Relaxed structures: WSi2

In WSi2, one Si atom in 18 was replaced by Ti, V or Rh. All runs used one cell of 27 atoms, in which the atoms and the lattice relaxed.

WSi2 (P6222), relaxed in r2SCAN+D3(BJ):
{"group": "P6_222", "cell": {"a": 4.557, "c": 6.583}, "sites": [["Si", "6j", 0.1635, 0.3271, 0.5], ["W", "3d", 0, 0.5, "1/6"]]}

Ti substituting for Si in WSi2 (P6222), 1 in 18, relaxed in r2SCAN:
27
Lattice="-6.9071 3.9921 -0.0048 6.9071 3.9921 0.0048 2.2977 -3.9921 -6.626" pbc="T T T"
Si 4.588 -1.316 -6.603
W 6.874 -0.019 -6.609
Si -0.005 1.299 -6.627
Si 1.134 -0.7 -4.435
Si -1.11 0.631 -4.417
Si 3.48 0.676 -4.4
W -3.452 2.019 -4.35
W 1.161 1.974 -4.413
W 5.735 2.014 -4.419
Si -1.196 3.364 -4.428
Si 3.403 3.353 -4.442
Si 1.151 4.62 -4.396
W -1.158 2.019 -2.281
Si 1.146 0.628 -2.23
W 3.47 2.014 -2.203
Si 1.164 3.292 -2.191
Si -3.413 3.364 -2.203
Si 5.801 3.353 -2.179
Si 3.408 4.623 -2.209
Si -1.182 4.668 -2.226
W 1.137 5.966 -2.213
Ti 0 1.375 0
Si -2.291 2.676 -0.023
W -4.576 3.973 -0.017
W 0 4.024 0
Si 2.303 5.291 0.001
Si 0 6.678 0

Ti substituting for Si in WSi2 (P6222), 1 in 18, relaxed in PBEsol:
27
Lattice="-6.8984 3.988 -0.0045 6.8984 3.988 0.0045 2.2951 -3.988 -6.6158" pbc="T T T"
Si 4.577 -1.321 -6.595
W 6.867 -0.018 -6.599
Si 1.133 -0.695 -4.425
Si -1.113 0.632 -4.412
Si 3.472 0.674 -4.394
W 1.158 1.971 -4.405
W 5.727 2.012 -4.413
Si 3.402 3.349 -4.433
Si -1.194 3.358 -4.423
Si 1.153 4.618 -4.397
W -3.449 2.017 -4.343
W -1.154 2.017 -2.277
Si 1.143 0.63 -2.219
W 3.467 2.012 -2.199
Si 1.162 3.293 -2.191
Si 5.792 3.349 -2.179
Si -3.409 3.358 -2.198
Si 3.408 4.62 -2.203
Si -1.177 4.662 -2.222
W 1.137 5.959 -2.211
Ti 0 1.373 0
Si -2.282 2.667 -0.021
W -4.572 3.97 -0.017
W 0 4.019 0
Si -2.299 5.286 -0.001
Si 2.299 5.286 0.001
Si 0 6.675 0

Ti substituting for Si in WSi2 (P6222), 1 in 18, relaxed in r2SCAN+D3(BJ):
27
Lattice="-6.8731 3.9721 -0.0044 6.8731 3.9721 0.0044 2.2868 -3.9721 -6.5984" pbc="T T T"
Si 4.567 -1.308 -6.575
W 6.841 -0.019 -6.582
Si 1.128 -0.695 -4.417
Si -1.105 0.628 -4.399
Si 3.463 0.672 -4.382
W 1.154 1.964 -4.394
W 5.708 2.003 -4.4
Si -1.189 3.346 -4.409
Si 3.387 3.337 -4.423
Si 1.146 4.597 -4.377
W -3.434 2.009 -4.334
W -1.152 2.009 -2.269
Si 1.141 0.625 -2.221
W 3.452 2.003 -2.194
Si -3.397 3.346 -2.194
Si 1.159 3.278 -2.181
Si 5.773 3.337 -2.171
Si -1.176 4.644 -2.216
Si 3.392 4.6 -2.199
W 1.133 5.936 -2.204
Ti 0 1.365 0
Si -2.281 2.664 -0.023
W -4.554 3.953 -0.016
W 0 4.004 0
Si -2.291 5.264 -0.001
Si 2.291 5.264 0.001
Si 0 6.642 0

V substituting for Si in WSi2 (P6222), 1 in 18, spin-polarized, relaxed in r2SCAN:
27
Lattice="-6.912 3.9944 -0.0088 6.912 3.9944 0.0088 2.2955 -3.9944 -6.5835" pbc="T T T"
Si 4.564 -1.334 -6.574
W -2.284 -0.023 -6.584
Si 4.6 1.295 -6.578
Si 1.134 -0.686 -4.397
Si -1.114 0.628 -4.389
Si 3.477 0.665 -4.375
W 1.151 1.977 -4.385
W 5.745 2.008 -4.384
Si -1.198 3.364 -4.409
Si 3.4 3.355 -4.41
Si 1.17 4.633 -4.407
W -3.456 2.016 -4.332
W -1.16 2.016 -2.261
Si 1.125 0.638 -2.176
W 3.462 2.008 -2.191
Si 1.161 3.309 -2.187
Si -3.418 3.364 -2.183
Si 5.807 3.355 -2.165
Si 3.41 4.622 -2.194
Si -1.182 4.66 -2.208
W 1.145 5.971 -2.199
V 0 1.374 0
Si -2.268 2.661 -0.01
W 0 4.024 0
W 4.58 3.971 0
Si -2.305 5.289 -0.005
Si 0 6.741 0

V substituting for Si in WSi2 (P6222), 1 in 18, spin-polarized, relaxed in PBEsol:
27
Lattice="-6.8981 3.9885 -0.006 6.8981 3.9885 0.006 2.2935 -3.9885 -6.5779" pbc="T T T"
Si 4.553 -1.338 -6.57
W -2.288 -0.014 -6.577
Si 4.589 1.292 -6.572
Si 1.134 -0.686 -4.387
Si -1.114 0.628 -4.388
Si 3.466 0.663 -4.373
W 1.15 1.971 -4.385
W 5.731 2.003 -4.382
Si 3.398 3.341 -4.402
Si -1.193 3.354 -4.408
Si 1.172 4.63 -4.409
W -3.454 2.005 -4.328
W -1.15 2.005 -2.256
Si 1.122 0.641 -2.169
W 3.461 2.003 -2.19
Si 1.159 3.302 -2.191
Si 5.793 3.341 -2.17
Si -3.412 3.354 -2.176
Si 3.408 4.617 -2.189
Si -1.172 4.651 -2.205
W 1.143 5.959 -2.193
V 0 1.406 0
Si -2.259 2.65 -0.008
W 0 4.007 0
W 4.582 3.975 -0.001
Si -2.295 5.28 -0.006
Si 0 6.755 0

V substituting for Si in WSi2 (P6222), 1 in 18, spin-polarized, relaxed in r2SCAN+D3(BJ):
27
Lattice="-6.8769 3.9743 -0.0075 6.8769 3.9743 0.0075 2.285 -3.9743 -6.5565" pbc="T T T"
W -2.272 -0.023 -6.557
Si 4.578 1.288 -6.551
Si 4.544 -1.325 -6.547
Si 1.128 -0.681 -4.379
Si -1.109 0.625 -4.371
Si 3.461 0.661 -4.358
W 1.145 1.968 -4.367
W 5.717 1.998 -4.366
Si -1.19 3.346 -4.39
Si 3.384 3.338 -4.392
Si 1.164 4.609 -4.387
W -3.438 2.005 -4.316
Si 1.121 0.635 -2.169
W -1.154 2.005 -2.248
W 3.445 1.998 -2.183
Si -3.401 3.346 -2.174
Si 1.157 3.293 -2.177
Si 5.778 3.338 -2.157
Si -1.176 4.635 -2.198
Si 3.394 4.599 -2.186
W 1.14 5.942 -2.19
V 0 1.363 0
Si -2.259 2.65 -0.01
W 0 4.004 0
W 4.557 3.952 0
Si -2.293 5.262 -0.005
Si 0 6.704 0

Rh substituting for Si in WSi2 (P6222), 1 in 18, relaxed in r2SCAN:
27
Lattice="-6.979 4.0206 -0.0302 6.979 4.0206 0.0302 2.2968 -4.0206 -6.4941" pbc="T T T"
Si 0.137 -1.396 -6.475
W -2.259 -0.069 -6.477
Si 4.625 1.304 -6.479
Si -1.248 3.394 -4.39
Si 1.198 4.678 -4.424
Si 1.144 -0.639 -4.315
Si -1.11 0.62 -4.342
Si 3.5 0.656 -4.306
W 1.151 2 -4.317
W 5.806 2.013 -4.309
Si 3.423 3.379 -4.343
W -3.473 2.032 -4.236
W -1.209 2.032 -2.288
W 3.469 2.013 -2.155
Si 1.153 3.381 -2.179
Si 3.407 4.64 -2.152
Si -1.203 4.677 -2.188
W 1.146 6.021 -2.177
Si 1.099 0.657 -2.07
Si -3.434 3.394 -2.134
Si 5.852 3.379 -2.121
Rh 0 1.3 0
Si 2.16 2.625 -0.019
W 4.556 3.952 -0.017
W 0 4.125 0
Si -2.328 5.325 -0.015
Si 0 6.879 0

Rh substituting for Si in WSi2 (P6222), 1 in 18, relaxed in PBEsol:
27
Lattice="-6.9656 4.0158 -0.0296 6.9656 4.0158 0.0296 2.293 -4.0158 -6.491" pbc="T T T"
Si 0.137 -1.395 -6.473
W -2.258 -0.068 -6.475
Si 4.615 1.304 -6.477
Si -1.242 3.386 -4.388
Si 1.196 4.675 -4.421
Si 1.143 -0.638 -4.311
Si -1.114 0.622 -4.341
Si 3.491 0.656 -4.303
W 1.149 1.997 -4.314
W 5.794 2.012 -4.311
Si 3.422 3.372 -4.337
W -3.468 2.028 -4.235
W -1.204 2.028 -2.285
W 3.464 2.012 -2.151
Si 1.15 3.378 -2.18
Si -1.198 4.672 -2.188
W 1.144 6.013 -2.177
Si 1.097 0.659 -2.07
Si -3.431 3.386 -2.132
Si 5.836 3.372 -2.125
Si 3.407 4.638 -2.15
Rh 0 1.303 0
Si 2.156 2.62 -0.018
W 4.551 3.948 -0.016
W 0 4.12 0
Si -2.322 5.319 -0.014
Si 0 6.867 0

Rh substituting for Si in WSi2 (P6222), 1 in 18, relaxed in r2SCAN+D3(BJ):
27
Lattice="-6.9422 3.9999 -0.0302 6.9422 3.9999 0.0302 2.2846 -3.9999 -6.4702" pbc="T T T"
Si 0.128 -1.383 -6.454
W -2.248 -0.067 -6.454
Si 4.6 1.298 -6.456
Si -1.239 3.375 -4.372
Si 1.189 4.652 -4.404
Si 1.136 -0.638 -4.301
Si -1.107 0.617 -4.325
Si 3.482 0.653 -4.291
W 1.144 1.991 -4.301
W 5.775 2.002 -4.293
Si 3.405 3.361 -4.326
W -3.456 2.02 -4.224
W -1.202 2.02 -2.277
Si 1.148 3.362 -2.169
Si -1.198 4.652 -2.179
W 1.141 5.99 -2.169
Si 1.096 0.652 -2.066
W 3.452 2.002 -2.147
Si -3.419 3.375 -2.128
Si 5.821 3.361 -2.114
Si 3.391 4.617 -2.145
Rh 0 1.294 0
Si 2.157 2.617 -0.016
W 4.532 3.933 -0.016
W 0 4.103 0
Si -2.316 5.297 -0.014
Si 0 6.838 0
